Au6SbAsS6 (R3)

Au6SbAsS6 was built from Ag3AsS3 (R3c) by replacing Ag by Au, then replacing 50% of the As by Sb in an ordered pattern.

How was it computed?
PBEsol: plane-wave DFT (VASP), gave the structure
HSE06@PBE: hybrid DFT (GPAW), at the PBEsol geometry
SevenNet-l3i5: machine-learned potential, relaxed for itself

Computing times, on virtual CPUs of a shared server
Method | k-points | One run
PBEsol (VASP) | 4×4×4 | not given
LAK (VASP) | 4×4×4 | not given
HSE06@PBE (GPAW) | 2×2×2 | 61 s on 4 CPUs
SevenNet-l3i5 | n/a | under 1 s on 1 CPU
One run is the wall time to compute the 14-atom cell from scratch, at fixed geometry with those k-points, plus any analysis of its bands, orbitals and charges, which differs between methods.

The HSE06@PBE k-mesh misses a band edge, which was reached by a step of 0.30 eV along the PBEsol bands. The formation energy's elemental references include the S8 molecule.

Where are the atoms?
The crystal is trigonal (R3). Its primitive cell in POSCAR format:
Au6SbAsS6
1.0
5.2657 3.0402 3.0487
-5.2657 3.0402 3.0487
0 -6.0803 3.0487
S Sb As Au
6 1 1 6
Direct
0.6057 0.2637 0.6048
0.2637 0.6048 0.6057
0.7724 0.1028 0.0919
0.6048 0.6057 0.2637
0.0919 0.7724 0.1028
0.1028 0.0919 0.7724
0.3289 0.3289 0.3289
0.847 0.847 0.847
0.4463 0.6092 0.9319
0.9401 0.4324 0.0865
0.6092 0.9319 0.4463
0.4324 0.0865 0.9401
0.9319 0.4463 0.6092
0.0865 0.9401 0.4324

What is known of its stability?
At 0 K, SevenNet-l3i5 finds no imaginary vibration at the zone centre.

What does the calculation predict?
Band gap (eV): PBEsol gives 1.02, HSE06@PBE gives 1.72
Formation energy (eV/atom): PBEsol gives −0.091, SevenNet-l3i5 gives −0.087
Volume per atom (Å³): PBEsol gives 20.92, SevenNet-l3i5 gives 23.64
Bulk modulus (GPa): SevenNet-l3i5 gives 18

In PBEsol the gap is indirect; the valence edge is mainly S p and Au d.